Computed properties of Pd2CuGe (Pmmn)

Pd2CuGe was derived from Pd2CuSn (Pmmn) by replacing Sn by Ge.

Method
We optimised the atoms and lattice with plane-wave r2SCAN in VASP, keeping the symmetry. For comparison we relaxed it with PBEsol (VASP) and the machine-learned potential PET-OMat-S.

Computing times, on virtual CPUs of a shared AMD EPYC server
Method | k-points | One run
r2SCAN (VASP) | 9×7×9 | 4 min on 12 CPUs
PBEsol (VASP) | 9×7×9 | 4.1 min on 2 CPUs
PET-OMat-S | n/a | under 1 s on 1 CPU
One run is the wall time to compute the 8-atom cell from scratch, at fixed geometry with those k-points, plus any analysis of its bands, orbitals and charges, which differs between methods.

A machine-learned potential finds that this structure, once disturbed, distorts and gains at least 23 meV per atom. The density of states is a broadened average over interpolated bands, and can be 20% or more from the value at the Fermi level itself.

Structure
The crystal is orthorhombic, Pmmn (No. 59, origin choice 1), with a = 4.433 Å, b = 5.608 Å, c = 4.482 Å. Its sites are Cu 2a (0, 0, 0.281); Pd 4e (0, 0.250, 0.779); Ge 2b (0, 1/2, 0.279).

Stability
At 0 K, PET-OMat-S finds it unstable against strain.

Properties
Property | Method and value
Formation energy (eV/atom) | r2SCAN gives −0.304, PBEsol gives −0.350, PET-OMat-S gives −0.319
Volume per atom (Å³) | r2SCAN gives 13.93, PBEsol gives 13.67, PET-OMat-S gives 14.32
Density of states within 0.4 eV of E_F (states/eV per atom) | r2SCAN gives 0.40, PBEsol gives 0.42

It has no band gap in r2SCAN.